Relaxed structures: PtO2

A second layer was laid on a sheet of PtO2, in different stackings. The atoms and the in-plane lattice relaxed, and the threefold axis kept the layers from sliding.

A sheet of PtO2, relaxed in PBE+D3(BJ) (VASP):
3
Lattice="3.1392 0 0 -1.5696 2.7186 0 0 0 14.8768" pbc="T T F"
O 1.57 0.906 6.486
Pt 0 0 7.438
O 0 1.812 8.39

A sheet of PtO2, two layers, parallel, O over O, relaxed in PBE+D3(BJ) (VASP):
6
Lattice="3.1392 0 0 -1.5696 2.7186 0 0 0 20.508" pbc="T T F"
O 0 0 6.881
Pt 0 1.812 7.832
O 1.57 0.906 8.781
O 1.57 0.906 11.727
Pt 0 0 12.675
O 0 1.812 13.627

A sheet of PtO2, two layers, parallel, O over a deeper O, relaxed in PBE+D3(BJ) (VASP):
6
Lattice="3.1417 0 0 -1.5708 2.7208 0 0 0 19.808" pbc="T T F"
O 0 0 6.843
Pt 0 1.814 7.794
O 1.571 0.907 8.737
O 0 0 11.071
Pt 0 1.814 12.014
O 1.571 0.907 12.965

A sheet of PtO2, two layers, turned 180°, O over O, relaxed in PBE+D3(BJ) (VASP):
6
Lattice="3.1392 0 0 -1.5696 2.7186 0 0 0 20.508" pbc="T T F"
O 0 0 6.877
Pt 0 1.812 7.829
O 1.57 0.906 8.777
O 1.57 0.906 11.731
Pt 0 1.812 12.679
O 0 0 13.631

A sheet of PtO2, two layers, turned 180°, O over a deeper O, relaxed in PBE+D3(BJ) (VASP):
6
Lattice="3.1412 0 0 -1.5706 2.7203 0 0 0 19.808" pbc="T T F"
O 0 0 6.811
Pt 0 1.814 7.762
O 1.571 0.907 8.706
O 0 0 11.101
Pt 1.571 0.907 12.047
O 0 1.814 12.998
